Crystal record: CoZn2Ta2O8 (C2/c)

The starting structure is that of MnZn2Ta2O8 (C2/c), with Mn replaced by Co.

Method
VASP relaxed the atoms and the lattice in PBE+U, with PBE PAW potentials (O, Co, Zn, Ta_pv), a 520 eV cutoff, Gaussian smearing of 0.05 eV, U = 3.32 eV on Co d and 4×4×4 k-points along the computed cell's own vectors. r2SCAN was run once at that geometry, with no U, from the same starting spins. The spins are collinear and spin–orbit coupling is left out, so no moment has an orbital part. An atom's moment is the part within a sphere round it, so the atoms' moments needn't add up to the cell's. In a test, such moments on V to Ni lay typically 0.2 to 0.4 μB from measured ordered moments. In a test, a search of spin orders like the one below ended with antiparallel spins for three in four known antiferromagnets, and with parallel ones for seven in eight ferromagnets.

Computing times, on virtual CPUs of a shared Intel Xeon server
Method | k-points | Work | Runs | Total CPU time
PBE+U (VASP) | 4×4×4 | 1 cell of 26 atoms, relaxed | 3 | 3.2 h
r2SCAN (VASP) | 4×4×4 | 1 cell of 26 atoms, fixed geometry | 1 | 3 h
A total includes any relaxation, mostly from another method's geometry, and further runs for band edges, spin states, other properties or references, whose cells and meshes can differ.

The PBE+U formation energy is against the pure elements, each relaxed by the same method but with no U on Co. It includes the fitted corrections of Wang et al. (2021) that the Materials Project uses: −0.687 eV for each O and −1.638 eV for each Co. In a test on known compounds, such values lay typically 0.05 eV per atom from measured enthalpies, and over 0.18 in one case of ten. It doesn't show whether the crystal is stable against other compounds.

Structure
The crystal is monoclinic (C2/c). Its 26-atom cell in POSCAR format:
CoZn2Ta2O8
1.0
9.6492 -2.9687 0.0236
9.6492 2.9687 0.0236
-0.0032 0 5.2833
O Co Zn Ta
16 2 4 4
Direct
0.9535 0.1843 0.0708
0.8157 0.0465 0.4292
0.0465 0.8157 0.9292
0.1843 0.9535 0.5708
0.6834 0.4319 0.5884
0.5681 0.3166 0.9116
0.3166 0.5681 0.4116
0.4319 0.6834 0.0884
0.0744 0.2795 0.4331
0.7205 0.9256 0.0669
0.5444 0.8416 0.3596
0.1584 0.4556 0.1404
0.4556 0.1584 0.6404
0.8416 0.5444 0.8596
0.2795 0.0744 0.9331
0.9256 0.7205 0.5669
0.3598 0.6402 0.75
0.6402 0.3598 0.25
0.1277 0.4361 0.769
0.5639 0.8723 0.731
0.8723 0.5639 0.231
0.4361 0.1277 0.269
0.957 0.2709 0.7339
0.7291 0.043 0.7661
0.043 0.7291 0.2661
0.2709 0.957 0.2339

Spin moments in μB, in the same order of atoms:
PBE+U: 0.02 0.02 0.02 0.02 0.04 0.04 0.04 0.04 0.00 0.00 0.00 0.00 0.00 0.00 0.00 0.00 2.74 2.74 0.00 0.00 0.00 0.00 0.03 0.03 0.03 0.03
r2SCAN: 0.02 0.02 0.02 0.02 0.06 0.06 0.06 0.06 0.01 0.01 0.00 0.00 0.00 0.00 0.01 0.01 2.71 2.71 0.00 0.00 0.00 0.00 0.03 0.03 0.03 0.03

Results
Property | Method and value
Net spin moment of the 26-atom cell | PBE+U gives 6.00 μB, r2SCAN gives 6.00 μB
Formation energy | PBE+U gives −2.550 eV/atom
Volume | PBE+U gives 11.64 Å³ per atom

In PBE+U the state given has parallel spins, and a gap at the computed k-points. Its spins started with sizes of 4 μB on Co. The crystal was first relaxed from a start with parallel spins, and one other pattern of signs was then tried at that geometry. The first state is the one given. The other had antiparallel spins that cancel, and lay 44 meV per atom of Co above it. An order that wasn't tried may lie lower. The relaxation kept the symmetry of the atoms and their starting spins. Any distortions of under 0.02 Å were then averaged out.